Relaxed structures: NpTe

In NpTe, one Te atom in 16 was replaced by P, Se or Br. All runs used one cell of 32 atoms, in which the atoms and the lattice relaxed.

P substituting for Te in NpTe (Pm-3m), 1 in 16, spin-polarized, relaxed in PBEsol:
{"group": "Fm-3m", "cell": {"a": 14.696}, "sites": [["Np", "32f", 0.1188, 0.1188, 0.3812], ["Np", "32f", 0.1259, 0.1259, 0.1259], ["P", "4b", 0, 0, 0.5], ["Te", "4a", 0, 0, 0], ["Te", "8c", 0.25, 0.25, 0.25], ["Te", "24d", 0, 0.25, 0.25], ["Te", "24e", 0, 0, 0.2472]]}

Se substituting for Te in NpTe (Pm-3m), 1 in 16, spin-polarized, relaxed in PBEsol:
{"group": "Fm-3m", "cell": {"a": 14.731}, "sites": [["Np", "32f", 0.1226, 0.1226, 0.3774], ["Np", "32f", 0.1253, 0.1253, 0.1253], ["Se", "4b", 0, 0, 0.5], ["Te", "4a", 0, 0, 0], ["Te", "8c", 0.25, 0.25, 0.25], ["Te", "24d", 0, 0.25, 0.25], ["Te", "24e", 0, 0, 0.2495]]}

Br substituting for Te in NpTe (Pm-3m), 1 in 16, spin-polarized, relaxed in PBEsol:
{"group": "Fm-3m", "cell": {"a": 14.766}, "sites": [["Br", "4b", 0, 0, 0.5], ["Np", "32f", 0.1249, 0.1249, 0.1249], ["Np", "32f", 0.1261, 0.1261, 0.3739], ["Te", "4a", 0, 0, 0], ["Te", "8c", 0.25, 0.25, 0.25], ["Te", "24d", 0, 0.25, 0.25], ["Te", "24e", 0, 0, 0.2524]]}
